Relaxed structures: KCaCO3F

In KCaCO3F, every Ca atom was replaced by Mg or Sr. Each began in the structure of KCaCO3F, and the atoms and the lattice relaxed within its symmetry.

KMgCO3F (P-6m2), unstable to distortion according to a learned potential, relaxed in r2SCAN (VASP):
{"group": "P-6m2", "cell": {"a": 4.995, "c": 4.017}, "sites": [["C", "1f", "2/3", "1/3", 0.5], ["F", "1c", "1/3", "2/3", 0], ["K", "1a", 0, 0, 0], ["Mg", "1d", "1/3", "2/3", 0.5], ["O", "3k", 0.3703, 0.1851, 0.5]]}

KMgCO3F (P-6m2), unstable to distortion according to a learned potential, relaxed in PBE (VASP):
{"group": "P-6m2", "cell": {"a": 5.074, "c": 4.062}, "sites": [["C", "1f", "2/3", "1/3", 0.5], ["F", "1c", "1/3", "2/3", 0], ["K", "1a", 0, 0, 0], ["Mg", "1d", "1/3", "2/3", 0.5], ["O", "3k", 0.3728, 0.1864, 0.5]]}

KSrCO3F (P-6m2), held on the lattice of KCaCO3F, relaxed in r2SCAN (VASP):
{"group": "P-6m2", "cell": {"a": 5.086, "c": 4.468}, "sites": [["C", "1f", "2/3", "1/3", 0.5], ["F", "1c", "1/3", "2/3", 0], ["K", "1a", 0, 0, 0], ["O", "3k", 0.3739, 0.187, 0.5], ["Sr", "1d", "1/3", "2/3", 0.5]]}

KSrCO3F (P-6m2), held on the lattice of KCaCO3F, relaxed in PBE (VASP):
{"group": "P-6m2", "cell": {"a": 5.165, "c": 4.509}, "sites": [["C", "1f", "2/3", "1/3", 0.5], ["F", "1c", "1/3", "2/3", 0], ["K", "1a", 0, 0, 0], ["O", "3k", 0.3765, 0.1883, 0.5], ["Sr", "1d", "1/3", "2/3", 0.5]]}
